Orthorhombic Li2MnSeO6 from first principles

The starting structure is that of Li2SnTeO6 (Pnn2), with Sn replaced by Mn, and Te replaced by Se.

VASP relaxed the atoms and the lattice in PBE+U, with PBE PAW potentials (Li_sv, O, Mn_pv, Se), a 520 eV cutoff, Gaussian smearing of 0.05 eV, U = 3.9 eV on Mn d and 5×5×3 k-points along the computed cell's own vectors. r2SCAN was run once at that geometry, with no U, from the same starting spins. The spins are collinear and spin–orbit coupling is left out, so no moment has an orbital part. An atom's moment is the part within a sphere round it, so the atoms' moments needn't add up to the cell's. In a test, such moments on V to Ni lay typically 0.2 to 0.4 μB from measured ordered moments. In a test, a search of spin orders like the one below ended with antiparallel spins for three in four known antiferromagnets, and with parallel ones for seven in eight ferromagnets.

Computing times, on virtual CPUs of a shared server
Method | k-points | Work | Runs | Total CPU time
PBE+U (VASP) | 5×5×3 | 1 cell of 20 atoms, relaxed | 3 | 21 min
r2SCAN (VASP) | 5×5×3 | 1 cell of 20 atoms, fixed geometry | 1 | 20 min
A total includes any relaxation, mostly from another method's geometry, and further runs for band edges, spin states, other properties or references, whose cells and meshes can differ.

The PBE+U formation energy is against the pure elements, each relaxed by the same method but with no U on Mn. It includes the fitted corrections of Wang et al. (2021) that the Materials Project uses: −0.687 eV for each O and −1.668 eV for each Mn. In a test on known compounds, such values lay typically 0.05 eV per atom from measured enthalpies, and over 0.18 in one case of ten. It doesn't show whether the crystal is stable against other compounds.

The crystal is orthorhombic, Pnn2 (No. 34), with a = 4.828 Å, b = 4.925 Å, c = 8.061 Å. These and the sites are of the conventional cell, and the computed one has 20 atoms.

Element | Site | Position | Spin moment in PBE+U (μB) | Spin moment in r2SCAN (μB)
Li | 2a | 0, 0, 0.3024 | 0.00 | 0.00
Li | 2b | 1/2, 0, 0.1879 | 0.00 | 0.00
O | 4c | 0.1977, 0.1684, 0.0729 | 0.00 | 0.04
O | 4c | 0.2340, 0.1522, 0.7523 | −0.02 | 0.02
O | 4c | 0.2998, 0.1880, 0.4169 | −0.07 | −0.03
Mn | 2b | 0, 1/2, 0.0914 | 3.11 | 2.84
Se | 2a | 0, 0, 0.9039 | 0.02 | 0.02

Net spin moment of the 20-atom cell: PBE+U gives 6.00 μB, r2SCAN gives 6.00 μB
Formation energy: PBE+U gives −1.728 eV/atom
Volume: PBE+U gives 9.58 Å³ per atom

In PBE+U the state given has parallel spins, and a gap at the computed k-points. Its spins started with sizes of 5 μB on Mn. The crystal was first relaxed from a start with parallel spins, and one other pattern of signs was then tried at that geometry. The first state is the one given. The other had antiparallel spins that cancel, and lay 8 meV per atom of Mn above it. So small a difference leaves the true order open. The relaxation kept the symmetry of the atoms and their starting spins. Any distortions of under 0.02 Å were then averaged out.